Relaxed structures: Sb2S2Se

One point defect at a time was put into Sb2S2Se: S vacancy (2-fold site); Se vacancy; Sb vacancy (3-fold site). The perfect cell has 30 atoms. Its lattice was held, and the atoms relaxed.

Sb2S2Se (C2/m), relaxed in rVV10:
{"group": "C2/m", "cell": {"a": 14.838, "b": 3.922, "c": 9.293, "beta": 95.59}, "sites": [["S", "4i", 0.0669, 0.5, 0.3596], ["S", "4i", 0.1554, 0, 0.6485], ["Sb", "4i", 0.0119, 0, 0.7816], ["Sb", "4i", 0.2469, 0, 0.2021], ["Se", "4i", 0.141, 0.5, 0.004]]}

A neutral S vacancy (2-fold site) in Sb2S2Se (C2/m), 30-atom cell, relaxed in rVV10:
29
Lattice="0.1595 1.2753 -9.2034 5.8771 -7.4211 -0.1967 -5.8865 -7.4055 -0.3984" pbc="T T T"
Se 1.134 -7.803 -9.531
Sb -4.778 -6.479 -7.819
Sb -0.842 -10.321 -7.64
Sb -0.853 -6.438 -7.624
Sb 3.058 -6.443 -7.557
Sb -2.841 -2.905 -7.377
Sb 1.102 -2.879 -7.31
S -0.888 -12.63 -6.532
S -2.859 -9.288 -6.368
S -2.838 -5.214 -6.268
S 1.074 -9.471 -6.171
S 1.079 -5.2 -6.167
S -0.866 -1.877 -6.036
S -0.928 -8.347 -3.6
S 2.99 -8.352 -3.532
S -0.955 -4.199 -3.488
S 3.024 -4.204 -3.42
S 1.036 -0.919 -3.296
Sb -0.908 -10.636 -2.515
Sb 2.926 -10.641 -2.449
Sb -2.894 -7.084 -2.216
Sb 1.007 -7.095 -2.097
Sb 4.91 -7.095 -2.082
Sb 1.013 -3.206 -2.146
Se 0.973 -13.155 -0.558
Se -2.938 -9.041 -0.421
Se -0.995 -5.801 -0.277
Se 2.949 -5.806 -0.21
Se -0.99 -1.63 -0.09

A neutral Se vacancy in Sb2S2Se (C2/m), 30-atom cell, relaxed in rVV10:
29
Lattice="0.1595 1.2753 -9.2034 5.8771 -7.4211 -0.1967 -5.8865 -7.4055 -0.3984" pbc="T T T"
Se -2.806 -7.759 -9.577
Se 1.133 -7.768 -9.499
Se -0.805 -0.348 -9.245
Sb -4.774 -6.178 -8.019
Sb -0.803 -10.369 -7.627
Sb -0.875 -6.423 -7.603
Sb 3.079 -6.428 -7.536
Sb -2.88 -2.953 -7.365
Sb 1.103 -2.779 -7.369
S -0.856 -12.645 -6.512
S -2.782 -9.293 -6.407
S 1.075 -9.347 -6.206
S -2.872 -5.229 -6.249
S 1.081 -5.114 -6.228
S -0.941 -1.882 -6.078
S 1.028 -11.647 -3.675
S -0.952 -8.323 -3.597
S 3.014 -8.328 -3.529
S -0.955 -4.256 -3.517
S 3.025 -4.261 -3.448
S 1.036 -1.038 -3.329
Sb -0.968 -10.652 -2.424
Sb 2.983 -10.657 -2.357
Sb -2.925 -7.203 -2.248
Sb 1.013 -3.304 -2.151
Sb 4.941 -7.213 -2.113
Sb 1.006 -7.052 -2.024
Se -1.037 -5.802 -0.28
Se 2.991 -5.807 -0.211

A neutral Sb vacancy (3-fold site) in Sb2S2Se (C2/m), 30-atom cell, relaxed in rVV10:
29
Lattice="0.1595 1.2753 -9.2034 5.8771 -7.4211 -0.1967 -5.8865 -7.4055 -0.3984" pbc="T T T"
Se 1.015 -11.902 -9.71
Se -2.837 -7.801 -9.548
Se -0.927 -0.264 -9.263
Sb -1.181 -6.642 -7.628
Sb -5.118 -6.436 -7.644
Sb -2.559 -2.86 -7.561
Sb 2.83 -6.417 -7.315
Sb 1.435 -2.953 -7.206
S 1.853 -8.617 -6.474
S -2.798 -9.214 -6.323
S -2.914 -5.107 -6.315
S -0.634 -2.002 -6.161
S 1.076 -5.194 -5.966
S 4.75 -5.609 -5.937
S 1.019 -11.508 -3.854
S -1.05 -8.416 -3.675
S 3.083 -8.423 -3.551
S -0.977 -4.23 -3.53
S 1.103 -1.074 -3.266
S 2.782 -4.558 -2.977
Sb 2.912 -10.695 -2.415
Sb 0.979 -7.197 -2.375
Sb -0.779 -10.517 -2.274
Sb -2.91 -7.073 -2.094
Sb 5.034 -7.081 -2.149
Sb 0.738 -3.199 -1.978
Se 2.93 -5.556 -0.884
Se 0.906 -9.122 -0.538
Se -0.921 -5.951 -0.265
